Relaxed structures: MoRuGe4

Films of MoRuGe4 with (100) faces were cut to different thicknesses. Each has the bulk's composition, and bare surfaces. Indices refer to the conventional cell of the ordered crystal (P21/m). The in-plane lattice was held at the bulk's, and all atoms relaxed.

The (100) surface of MoRuGe4 (P21/m), 6.3 Å film, relaxed in r2SCAN (VASP):
12
Lattice="3.5293 0 0 0 8.371 0 0 0 18.5267" pbc="T T F"
Ge 2.647 5.39 6.608
Ge 2.647 0.272 6.95
Mo 2.647 2.826 7.734
Ru 0.882 7.055 7.853
Ge 0.882 4.611 8.377
Ge 0.882 1.202 8.794
Ge 2.647 7.27 9.733
Ge 2.647 3.86 10.15
Ru 2.647 1.417 10.674
Mo 0.882 5.645 10.793
Ge 0.882 8.2 11.577
Ge 0.882 3.082 11.919

The (100) surface of MoRuGe4 (P21/m), 6.3 Å film, relaxed in PBEsol (GPAW):
12
Lattice="3.4918 0 0 0 8.3465 0 0 0 18.5267" pbc="T T F"
Ge 2.619 5.384 6.601
Ge 2.619 0.294 6.934
Mo 2.619 2.816 7.734
Ru 0.873 7.033 7.845
Ge 0.873 4.598 8.379
Ge 0.873 1.197 8.813
Ge 2.619 7.25 9.714
Ge 2.619 3.849 10.147
Ru 2.619 1.414 10.682
Mo 0.873 5.63 10.793
Ge 0.873 8.153 11.592
Ge 0.873 3.063 11.926

The (100) surface of MoRuGe4 (P21/m), 12.6 Å film, relaxed in r2SCAN (VASP):
24
Lattice="3.5293 0 0 0 8.371 0 0 0 24.8235" pbc="T T F"
Ge 2.647 5.426 6.601
Ge 2.647 0.242 6.946
Mo 2.647 2.79 7.764
Ru 0.882 7.047 7.92
Ge 0.882 4.571 8.336
Ge 0.882 1.205 8.819
Ge 2.647 7.299 9.679
Ge 2.647 3.854 10.081
Mo 0.882 5.654 10.841
Ru 2.647 1.445 10.881
Ge 0.882 8.134 11.528
Ge 0.882 3.144 12.007
Ge 2.647 5.428 12.817
Ge 2.647 0.438 13.295
Ru 0.882 7.127 13.943
Mo 2.647 2.918 13.983
Ge 0.882 4.717 14.742
Ge 0.882 1.273 15.145
Ge 2.647 7.366 16.005
Ge 2.647 4.001 16.488
Ru 2.647 1.524 16.904
Mo 0.882 5.782 17.06
Ge 0.882 8.33 17.877
Ge 0.882 3.146 18.222

The (100) surface of MoRuGe4 (P21/m), 12.6 Å film, relaxed in PBEsol (GPAW):
24
Lattice="3.4918 0 0 0 8.3465 0 0 0 24.8235" pbc="T T F"
Ge 2.619 5.404 6.603
Ge 2.619 0.277 6.935
Mo 2.619 2.789 7.769
Ru 0.873 7.03 7.909
Ge 0.873 4.563 8.357
Ge 0.873 1.209 8.849
Ge 2.619 7.259 9.664
Ge 2.619 3.837 10.093
Mo 0.873 5.638 10.84
Ru 2.619 1.444 10.882
Ge 0.873 8.096 11.525
Ge 0.873 3.125 12.021
Ge 2.619 5.422 12.803
Ge 2.619 0.451 13.299
Ru 0.873 7.103 13.941
Mo 2.619 2.909 13.984
Ge 0.873 4.71 14.73
Ge 0.873 1.288 15.159
Ge 2.619 7.337 15.975
Ge 2.619 3.984 16.467
Ru 2.619 1.517 16.914
Mo 0.873 5.758 17.054
Ge 0.873 8.27 17.889
Ge 0.873 3.142 18.221

The (100) surface of MoRuGe4 (P21/m), 18.9 Å film, relaxed in r2SCAN (VASP):
36
Lattice="3.5293 0 0 0 8.371 0 0 0 31.1203" pbc="T T F"
Ge 2.647 5.441 6.599
Ge 2.647 0.238 6.937
Mo 2.647 2.791 7.786
Ru 0.882 7.048 7.932
Ge 0.882 4.575 8.33
Ge 0.882 1.198 8.803
Ge 2.647 7.303 9.675
Ge 2.647 3.862 10.081
Ru 2.647 1.452 10.89
Mo 0.882 5.662 10.86
Ge 0.882 8.146 11.523
Ge 0.882 3.142 12
Ge 2.647 5.436 12.809
Ge 2.647 0.457 13.294
Mo 2.647 2.92 14.012
Ru 0.882 7.159 13.999
Ge 0.882 4.719 14.701
Ge 0.882 1.297 15.217
Ge 2.647 7.375 15.903
Ge 2.647 3.953 16.419
Ru 2.647 1.513 17.121
Mo 0.882 5.752 17.109
Ge 0.882 8.216 17.827
Ge 0.882 3.237 18.312
Ge 2.647 5.531 19.121
Ge 2.647 0.527 19.597
Ru 0.882 7.22 20.23
Mo 2.647 3.01 20.26
Ge 0.882 4.81 21.039
Ge 0.882 1.37 21.445
Ge 2.647 7.475 22.317
Ge 2.647 4.098 22.79
Ru 2.647 1.624 23.189
Mo 0.882 5.881 23.334
Ge 0.882 0.063 24.184
Ge 0.882 3.232 24.521

The (100) surface of MoRuGe4 (P21/m), 18.9 Å film, relaxed in PBEsol (GPAW):
36
Lattice="3.4918 0 0 0 8.3465 0 0 0 31.1203" pbc="T T F"
Ge 2.619 5.425 6.599
Ge 2.619 0.273 6.928
Mo 2.619 2.782 7.796
Ru 0.873 7.03 7.923
Ge 0.873 4.565 8.346
Ge 0.873 1.197 8.842
Ge 2.619 7.26 9.661
Ge 2.619 3.846 10.093
Ru 2.619 1.451 10.891
Mo 0.873 5.644 10.857
Ge 0.873 8.107 11.521
Ge 0.873 3.124 12.015
Ge 2.619 5.434 12.797
Ge 2.619 0.47 13.299
Mo 2.619 2.915 14.015
Ru 0.873 7.133 13.989
Ge 0.873 4.711 14.699
Ge 0.873 1.314 15.236
Ge 2.619 7.333 15.884
Ge 2.619 3.936 16.422
Ru 2.619 1.514 17.131
Mo 0.873 5.732 17.105
Ge 0.873 8.177 17.822
Ge 0.873 3.213 18.323
Ge 2.619 5.523 19.105
Ge 2.619 0.54 19.599
Ru 0.873 7.196 20.229
Mo 2.619 3.003 20.263
Ge 0.873 4.801 21.027
Ge 0.873 1.387 21.459
Ge 2.619 7.45 22.278
Ge 2.619 4.082 22.774
Ru 2.619 1.617 23.197
Mo 0.873 5.865 23.324
Ge 0.873 0.027 24.192
Ge 0.873 3.222 24.521
